Relaxed structures: Ga5AlSb6

One point defect at a time was put into Ga5AlSb6: Ga vacancy (site 2 of 3); Ga vacancy (site 3 of 3); Al-on-Sb antisite (next to 1 Al and 3 Ga). The perfect cell has 24 atoms. Its lattice was held, and the atoms relaxed.

Ga5AlSb6 (P2), relaxed in PBEsol (VASP):
{"group": "P2", "cell": {"a": 6.124, "b": 6.124, "c": 9.671, "beta": 108.46}, "sites": [["Al", "1a", 0, 0.5001, 0], ["Ga", "1c", 0.5, 0.0001, 0], ["Ga", "2e", 0.1673, 0, 0.3343], ["Ga", "2e", 0.3331, 0.5, 0.6665], ["Sb", "1b", 0, 0.749, 0.5], ["Sb", "1d", 0.5, 0.251, 0.5], ["Sb", "2e", 0.1672, 0.2486, 0.8325], ["Sb", "2e", 0.335, 0.7514, 0.1675]]}

A neutral Ga vacancy (site 2 of 3) in Ga5AlSb6 (P2), 24-atom cell, relaxed in PBEsol (VASP):
23
Lattice="6.1241 0 6.1243 -6.1241 0 6.1243 3.062 -9.1739 0" pbc="T T T"
Sb 1.68 -4.411 1.713
Ga 0.057 -6.11 3.028
Al 0.072 -0.072 3.115
Sb 4.397 -4.374 4.393
Sb 1.736 -1.753 4.419
Sb 1.548 -7.676 4.62
Sb -1.509 -4.599 4.601
Ga 3.096 -6.036 6.057
Ga 6.115 -3.16 6.122
Ga 0.01 -2.978 6.122
Ga 3.026 -0.069 6.06
Ga -3.097 -6.05 6.2
Ga -3.031 -0.053 6.194
Sb 4.598 -7.635 7.591
Sb 1.512 -4.59 7.648
Sb 4.607 -1.536 7.633
Sb -1.525 -7.636 7.658
Sb -1.685 -1.709 7.808
Ga -0.07 -6.047 9.24
Ga 3.063 -3.058 9.187
Al -0.057 -0.005 9.153
Sb 1.501 -7.597 10.748
Sb 1.513 -1.528 10.735

A neutral Ga vacancy (site 3 of 3) in Ga5AlSb6 (P2), 24-atom cell, relaxed in PBEsol (VASP):
23
Lattice="6.1241 0 6.1243 -6.1241 0 6.1243 3.062 -9.1739 0" pbc="T T T"
Sb 1.549 -4.627 1.561
Ga 3.104 -2.989 2.997
Al 3.074 -9.075 3.053
Ga 0.035 -6.175 3.14
Sb 4.593 -4.587 4.54
Sb -1.531 -4.587 4.598
Sb 1.519 -1.538 4.578
Sb 1.389 -7.798 4.779
Ga 3.01 -6.114 6.104
Ga 6.176 -3.06 6.104
Ga 3.062 0 6.117
Ga -3 -6.173 6.176
Ga -0.062 -3.001 6.176
Sb -1.332 -7.834 7.44
Sb -1.73 -1.34 7.44
Sb 4.583 -7.634 7.663
Sb 1.513 -4.547 7.685
Sb 4.603 -1.539 7.663
Ga -0.042 -6.185 9.122
Al -0.012 -0.099 9.178
Ga 3.028 -2.999 9.265
Sb 1.543 -7.636 10.702
Sb 1.673 -1.376 10.903

A neutral Al-on-Sb antisite (next to 1 Al and 3 Ga) in Ga5AlSb6 (P2), 24-atom cell, relaxed in PBEsol (VASP):
24
Lattice="6.1241 0 6.1243 -6.1241 0 6.1243 3.062 -9.1739 0" pbc="T T T"
Sb 1.542 -4.583 1.542
Ga -0.018 -6.1 3.061
Ga 2.987 -3.024 3.137
Al 0.036 -0.014 3.114
Sb 1.523 -7.626 4.599
Sb -1.531 -4.563 4.599
Sb 4.591 -4.586 4.569
Al 1.547 -1.546 4.604
Ga 2.987 -0.054 6.046
Ga -3.056 -6.115 6.129
Ga 3.07 -6.103 6.141
Ga 6.117 -3.071 6.129
Ga 0.057 -3.011 6.05
Ga -3.05 -0.008 6.133
Sb 4.616 -7.657 7.637
Sb 1.519 -4.561 7.646
Sb -1.543 -1.571 7.65
Sb 4.588 -1.516 7.641
Sb -1.517 -7.642 7.657
Ga 0.028 -6.127 9.194
Ga 3.065 -3.05 9.179
Al -0.005 -0.011 9.178
Sb 1.529 -7.664 10.745
Sb 1.537 -1.537 10.728
